Relaxed structures: TiF3

In TiF3, every Ti atom was replaced by V, Mn, Co or Ni. Each began in the structure of TiF3, and the atoms and the lattice relaxed within its symmetry.

TiF3 (Pm-3m), spin-polarized, relaxed in PBEsol (VASP):
{"group": "Pm-3m", "cell": {"a": 3.903}, "sites": [["F", "3d", 0, 0, 0.5], ["Ti", "1a", 0, 0, 0]]}

TiF3 (Pm-3m), spin-polarized, relaxed in SOGGA (VASP):
{"group": "Pm-3m", "cell": {"a": 3.9}, "sites": [["F", "3d", 0, 0, 0.5], ["Ti", "1a", 0, 0, 0]]}

TiF3 (Pm-3m), spin-polarized, relaxed in r2SCAN (VASP):
{"group": "Pm-3m", "cell": {"a": 3.919}, "sites": [["F", "3d", 0, 0, 0.5], ["Ti", "1a", 0, 0, 0]]}

VF3 (Pm-3m), spin-polarized, relaxed in PBEsol (VASP):
{"group": "Pm-3m", "cell": {"a": 3.837}, "sites": [["F", "3d", 0, 0, 0.5], ["V", "1a", 0, 0, 0]]}

MnF3 (Pm-3m), spin-polarized, unstable to distortion according to a learned potential, relaxed in PBEsol (VASP):
{"group": "Pm-3m", "cell": {"a": 3.821}, "sites": [["F", "3d", 0, 0, 0.5], ["Mn", "1a", 0, 0, 0]]}

CoF3 (Pm-3m), spin-polarized, unstable to distortion according to a learned potential, relaxed in PBEsol (VASP):
{"group": "Pm-3m", "cell": {"a": 3.747}, "sites": [["Co", "1a", 0, 0, 0], ["F", "3d", 0, 0, 0.5]]}

CoF3 (Pm-3m), spin-polarized, unstable to distortion according to a learned potential, relaxed in r2SCAN (VASP) (doubtful):
{"group": "Pm-3m", "cell": {"a": 3.794}, "sites": [["Co", "1a", 0, 0, 0], ["F", "3d", 0, 0, 0.5]]}

NiF3 (Pm-3m), spin-polarized, unstable to distortion according to a learned potential, relaxed in PBEsol (VASP):
{"group": "Pm-3m", "cell": {"a": 3.691}, "sites": [["F", "3d", 0, 0, 0.5], ["Ni", "1a", 0, 0, 0]]}

NiF3 (Pm-3m), spin-polarized, unstable to distortion according to a learned potential, relaxed in SOGGA (VASP):
{"group": "Pm-3m", "cell": {"a": 3.688}, "sites": [["F", "3d", 0, 0, 0.5], ["Ni", "1a", 0, 0, 0]]}

NiF3 (Pm-3m), held on the lattice of TiF3, spin-polarized, relaxed in PBEsol (VASP):
{"group": "Pm-3m", "cell": {"a": 3.903}, "sites": [["F", "3d", 0, 0, 0.5], ["Ni", "1a", 0, 0, 0]]}

NiF3 (Pm-3m), held on the lattice of TiF3, spin-polarized, relaxed in r2SCAN (VASP):
{"group": "Pm-3m", "cell": {"a": 3.919}, "sites": [["F", "3d", 0, 0, 0.5], ["Ni", "1a", 0, 0, 0]]}
